Relaxed structures: CrCdInF6

In CrCdInF6, every In atom was replaced by Al or Ga. Each began in the structure of CrCdInF6, and the atoms and the lattice relaxed within its symmetry.

CrCdInF6 (P312), spin-polarized, relaxed in PBEsol (GPAW) (doubtful: two programs disagree under PBEsol):
{"group": "P312", "cell": {"a": 5.615, "c": 5.529}, "sites": [["Cd", "1a", 0, 0, 0], ["Cr", "1e", "2/3", "1/3", 0], ["F", "6l", 0.3755, 0.059, 0.1946], ["In", "1d", "1/3", "2/3", 0.5]]}

CrCdInF6 (P312), spin-polarized, relaxed in LDA+U (our DFT code):
{"group": "P312", "cell": {"a": 5.551, "c": 5.321}, "sites": [["Cd", "1a", 0, 0, 0], ["Cr", "1e", "2/3", "1/3", 0], ["F", "6l", 0.3743, 0.0578, 0.1996], ["In", "1d", "1/3", "2/3", 0.5]]}

CrCdInF6 (P312), spin-polarized, relaxed in r2SCAN+rVV10 (our DFT code):
{"group": "P312", "cell": {"a": 5.616, "c": 5.476}, "sites": [["Cd", "1a", 0, 0, 0], ["Cr", "1e", "2/3", "1/3", 0], ["F", "6l", 0.3755, 0.06, 0.1962], ["In", "1d", "1/3", "2/3", 0.5]]}

CrCdInF6 (P312), spin-polarized, relaxed in LDA (CP2K) (doubtful: it relaxed to a cell whose proportions differ from the given one's by over 8%):
{"group": "P312", "cell": {"a": 5.585, "c": 5.278}, "sites": [["Cd", "1a", 0, 0, 0], ["Cr", "1e", "2/3", "1/3", 0], ["F", "6l", 0.3785, 0.0599, 0.2007], ["In", "1d", "1/3", "2/3", 0.5]]}

CrCdAlF6 (P312), spin-polarized, unstable to distortion according to a learned potential, relaxed in PBEsol (GPAW) (doubtful: it relaxed to a cell whose proportions differ from the given one's by over 8%):
{"group": "P312", "cell": {"a": 5.588, "c": 4.872}, "sites": [["Al", "1d", "1/3", "2/3", 0.5], ["Cd", "1a", 0, 0, 0], ["Cr", "1e", "2/3", "1/3", 0], ["F", "6l", 0.3756, 0.0477, 0.2194]]}

CrCdAlF6 (P312), spin-polarized, unstable to distortion according to a learned potential, relaxed in r2SCAN (our DFT code) (doubtful: two programs disagree under PBEsol):
{"group": "P312", "cell": {"a": 5.625, "c": 5.169}, "sites": [["Al", "1d", "1/3", "2/3", 0.5], ["Cd", "1a", 0, 0, 0], ["Cr", "1e", "2/3", "1/3", 0], ["F", "6l", 0.3759, 0.0561, 0.2066]]}

CrCdAlF6 (P312), spin-polarized, unstable to distortion according to a learned potential, relaxed in r2SCAN+rVV10 (our DFT code) (doubtful: it relaxed to a cell whose proportions differ from the given one's by over 8%):
{"group": "P312", "cell": {"a": 5.631, "c": 4.917}, "sites": [["Al", "1d", "1/3", "2/3", 0.5], ["Cd", "1a", 0, 0, 0], ["Cr", "1e", "2/3", "1/3", 0], ["F", "6l", 0.3757, 0.0561, 0.2164]]}

CrCdGaF6 (P312), spin-polarized, relaxed in PBEsol (GPAW) (doubtful: two programs disagree under PBEsol):
{"group": "P312", "cell": {"a": 5.59, "c": 5.094}, "sites": [["Cd", "1a", 0, 0, 0], ["Cr", "1e", "2/3", "1/3", 0], ["F", "6l", 0.3754, 0.0542, 0.2097], ["Ga", "1d", "1/3", "2/3", 0.5]]}

CrCdGaF6 (P312), spin-polarized, relaxed in r2SCAN (our DFT code) (doubtful: two programs disagree under PBEsol):
{"group": "P312", "cell": {"a": 5.614, "c": 5.219}, "sites": [["Cd", "1a", 0, 0, 0], ["Cr", "1e", "2/3", "1/3", 0], ["F", "6l", 0.3756, 0.057, 0.2047], ["Ga", "1d", "1/3", "2/3", 0.5]]}

CrCdGaF6 (P312), spin-polarized, relaxed in LDA+U (our DFT code) (doubtful: it relaxed to a cell whose proportions differ from the given one's by over 8%):
{"group": "P312", "cell": {"a": 5.542, "c": 4.894}, "sites": [["Cd", "1a", 0, 0, 0], ["Cr", "1e", "2/3", "1/3", 0], ["F", "6l", 0.3741, 0.0544, 0.2151], ["Ga", "1d", "1/3", "2/3", 0.5]]}

CrCdGaF6 (P312), spin-polarized, relaxed in r2SCAN+rVV10 (our DFT code):
{"group": "P312", "cell": {"a": 5.615, "c": 5.031}, "sites": [["Cd", "1a", 0, 0, 0], ["Cr", "1e", "2/3", "1/3", 0], ["F", "6l", 0.3754, 0.0577, 0.2117], ["Ga", "1d", "1/3", "2/3", 0.5]]}

CrCdGaF6 (P312), spin-polarized, relaxed in LDA (CP2K) (doubtful: it relaxed to a cell whose proportions differ from the given one's by over 8%):
{"group": "P312", "cell": {"a": 5.577, "c": 4.827}, "sites": [["Cd", "1a", 0, 0, 0], ["Cr", "1e", "2/3", "1/3", 0], ["F", "6l", 0.3783, 0.0565, 0.2174], ["Ga", "1d", "1/3", "2/3", 0.5]]}

CrCdAlF6 (P312), held on the lattice of CrCdInF6, spin-polarized, relaxed in HSE06 (our DFT code) (doubtful: two programs disagree under PBEsol):
{"group": "P312", "cell": {"a": 5.648, "c": 5.839}, "sites": [["Al", "1d", "1/3", "2/3", 0.5], ["Cd", "1a", 0, 0, 0], ["Cr", "1e", "2/3", "1/3", 0], ["F", "6l", 0.377, 0.0587, 0.1841]]}

CrCdAlF6 (P312), held on the lattice of CrCdInF6, spin-polarized, relaxed in PBEsol (GPAW) (doubtful: two programs disagree under PBEsol):
{"group": "P312", "cell": {"a": 5.615, "c": 5.527}, "sites": [["Al", "1d", "1/3", "2/3", 0.5], ["Cd", "1a", 0, 0, 0], ["Cr", "1e", "2/3", "1/3", 0], ["F", "6l", 0.3763, 0.0537, 0.1949]]}

CrCdAlF6 (P312), held on the lattice of CrCdInF6, spin-polarized, relaxed in r2SCAN (our DFT code) (doubtful: two programs disagree under PBEsol):
{"group": "P312", "cell": {"a": 5.623, "c": 5.637}, "sites": [["Al", "1d", "1/3", "2/3", 0.5], ["Cd", "1a", 0, 0, 0], ["Cr", "1e", "2/3", "1/3", 0], ["F", "6l", 0.3762, 0.0563, 0.1908]]}

CrCdAlF6 (P312), held on the lattice of CrCdInF6, spin-polarized, relaxed in r2SCAN+rVV10 (our DFT code):
{"group": "P312", "cell": {"a": 5.614, "c": 5.48}, "sites": [["Al", "1d", "1/3", "2/3", 0.5], ["Cd", "1a", 0, 0, 0], ["Cr", "1e", "2/3", "1/3", 0], ["F", "6l", 0.3761, 0.0556, 0.1958]]}

CrCdAlF6 (P312), held on the lattice of CrCdInF6, spin-polarized, relaxed in LDA (CP2K) (doubtful: it relaxed to a cell whose proportions differ from the given one's by over 8%):
{"group": "P312", "cell": {"a": 5.585, "c": 5.278}, "sites": [["Al", "1d", "1/3", "2/3", 0.5], ["Cd", "1a", 0, 0, 0], ["Cr", "1e", "2/3", "1/3", 0], ["F", "6l", 0.3795, 0.0533, 0.2007]]}
